Relaxed structures: MnAl

Shear strain was applied to MnAl between [110] and [001]. The strain is the decrease of the right angle between them, in hundredths of a radian. Only the atoms relaxed in the strained cells.

MnAl (Pm-3m), +1.5% shear strain between [110] and [001], spin-polarized, relaxed in PBEsol (Quantum ESPRESSO):
{"group": "C2/m", "cell": {"a": 4.123, "b": 4.123, "c": 2.915, "beta": 90.86}, "sites": [["Al", "2d", 0, 0.5, 0.5], ["Mn", "2a", 0, 0, 0]]}

MnAl (Pm-3m), +3% shear strain between [110] and [001], spin-polarized, relaxed in PBEsol (Quantum ESPRESSO):
{"group": "C2/m", "cell": {"a": 4.123, "b": 4.123, "c": 2.915, "beta": 91.72}, "sites": [["Al", "2d", 0, 0.5, 0.5], ["Mn", "2a", 0, 0, 0]]}

MnAl (Pm-3m), +4.5% shear strain between [110] and [001], spin-polarized, relaxed in PBEsol (Quantum ESPRESSO):
{"group": "C2/m", "cell": {"a": 4.124, "b": 4.123, "c": 2.916, "beta": 92.58}, "sites": [["Al", "2d", 0, 0.5, 0.5], ["Mn", "2a", 0, 0, 0]]}
